Relaxed structures: CrPSe4

Biaxial strain was applied to a sheet of CrPSe4 in its plane. Positive strain is tensile. Only the atoms relaxed in the strained cells.

A sheet of CrPSe4, spin-polarized, relaxed in PBEsol (Quantum ESPRESSO):
12
Lattice="6.8426 0.0126 0 -2.7771 6.2537 0 0 0 16.8334" pbc="T T F"
Se 3.413 2.343 6.513
Se -1.429 5.414 6.513
Se 0.143 2.203 7.115
P 5.092 3.444 7.399
Se 1.913 5.506 7.414
Cr 0.023 0.035 8.417
Cr 2.074 3.196 8.417
Se 4.248 3.991 9.42
P 1.07 6.053 9.435
Se 1.953 1.028 9.718
Se 5.526 0.901 10.321
Se 0.748 4.071 10.321

A sheet of CrPSe4, -2.4% biaxial strain in its plane, spin-polarized, relaxed in PBEsol (Quantum ESPRESSO):
12
Lattice="6.6773 0.0117 0 -2.7106 6.1024 0 0 0 16.8334" pbc="T T F"
Se 3.271 2.29 6.444
Se -1.424 5.334 6.444
Se 0.149 2.143 7.062
P 4.951 3.371 7.337
Se 1.821 5.402 7.438
Cr 0.027 0.042 8.417
Cr 2.018 3.11 8.417
Se 4.191 3.864 9.395
P 1.061 5.895 9.496
Se 1.896 1.01 9.771
Se 5.452 0.874 10.389
Se 0.758 3.92 10.389

A sheet of CrPSe4, -1.2% biaxial strain in its plane, spin-polarized, relaxed in PBEsol (Quantum ESPRESSO):
12
Lattice="6.7594 0.0118 0 -2.7439 6.1774 0 0 0 16.8334" pbc="T T F"
Se 3.343 2.314 6.48
Se -1.424 5.373 6.48
Se 0.147 2.172 7.088
P 5.022 3.406 7.369
Se 1.867 5.453 7.425
Cr 0.025 0.039 8.417
Cr 2.045 3.153 8.417
Se 4.219 3.928 9.409
P 1.064 5.974 9.464
Se 1.923 1.019 9.745
Se 5.487 0.889 10.353
Se 0.751 3.996 10.353

A sheet of CrPSe4, +1.2% biaxial strain in its plane, spin-polarized, relaxed in PBEsol (Quantum ESPRESSO):
12
Lattice="6.9236 0.0121 0 -2.8106 6.3275 0 0 0 16.8334" pbc="T T F"
Se 3.478 2.371 6.541
Se -1.438 5.453 6.541
Se 0.137 2.234 7.144
P 5.157 3.481 7.426
Se 1.956 5.557 7.404
Cr 0.02 0.031 8.417
Cr 2.101 3.238 8.417
Se 4.277 4.051 9.429
P 1.077 6.128 9.407
Se 1.984 1.035 9.69
Se 5.566 0.91 10.292
Se 0.748 4.143 10.292

A sheet of CrPSe4, +2.4% biaxial strain in its plane, spin-polarized, relaxed in PBEsol (Quantum ESPRESSO):
12
Lattice="7.0057 0.0123 0 -2.8439 6.4025 0 0 0 16.8334" pbc="T T F"
Se 3.544 2.403 6.568
Se -1.448 5.494 6.568
Se 0.128 2.267 7.175
Se 2 5.61 7.395
P 5.221 3.52 7.453
Cr 0.017 0.027 8.417
Cr 2.129 3.281 8.417
Se 4.308 4.113 9.438
P 1.087 6.202 9.381
Se 2.018 1.041 9.659
Se 5.608 0.916 10.265
Se 0.75 4.216 10.265
